ReIrAu2N6 (R-3)

This crystal was built from ReIrAg2N6 (R-3; itself made from LiOsO3 by substitution) by replacing Ag by Au.

Quantum ESPRESSO relaxed the cell in PBEsol, with GBRV 1.5 ultrasoft PBEsol pseudopotentials, cutoffs of 50 Ry for the orbitals and 400 Ry for the density, and Gaussian smearing of 0.1 eV. A copy was also relaxed with the machine-learned potential PET-OMAD-S.

Computing times, on virtual CPUs of a shared server
Method | k-points | One run
PBEsol (Quantum ESPRESSO) | 7×7×7 | 1.7 min on 8 CPUs
r2SCAN (VASP) | 7×7×7 | not given
PET-OMAD-S | n/a | under 1 s on 1 CPU
One run is the wall time to compute the 10-atom cell from scratch, at fixed geometry with those k-points, plus any analysis of its bands, orbitals and charges, which differs between methods.

A machine-learned potential finds that this structure, once disturbed, distorts and gains at least 217 meV per atom. The density of states is a broadened average over interpolated bands, and can be 20% or more from the value at the Fermi level itself.

data_ReIrAu2N6
_symmetry_space_group_name_H-M 'R-3'
_symmetry_Int_Tables_number 148
_cell_length_a 5.258
_cell_length_b 5.258
_cell_length_c 13.912
_cell_angle_alpha 90
_cell_angle_beta 90
_cell_angle_gamma 120
loop_
_atom_site_label
_atom_site_fract_x
_atom_site_fract_y
_atom_site_fract_z
N1 0.388 0.0002 0.2496
Au1 0 0 0.2467
Re1 0 0 0.5
Ir1 0 0 0

Property | PBEsol | PET-OMAD-S
Formation energy (eV/atom) | 0.953 | 0.969
Volume per atom (Å³) | 11.10 | 11.09
Density of states at E_F (states/eV per atom) | 0.50 | n/a

It has no band gap in PBEsol. Local-orbital optB88-vdW in the program SIESTA disagrees on the formation energy, giving 0.682 eV/atom.

At 0 K, PET-OMAD-S finds it unstable against strain. In PBEsol it is unstable against its elements.